Relaxed structures: Li2S

In Li2S, every Li atom was replaced by Na or K. Each began in the structure of Li2S, and the atoms and the lattice relaxed within its symmetry.

Li2S (Fm-3m), relaxed in LDA (VASP):
{"group": "Fm-3m", "cell": {"a": 5.589}, "sites": [["Li", "8c", 0.25, 0.25, 0.25], ["S", "4a", 0, 0, 0]]}
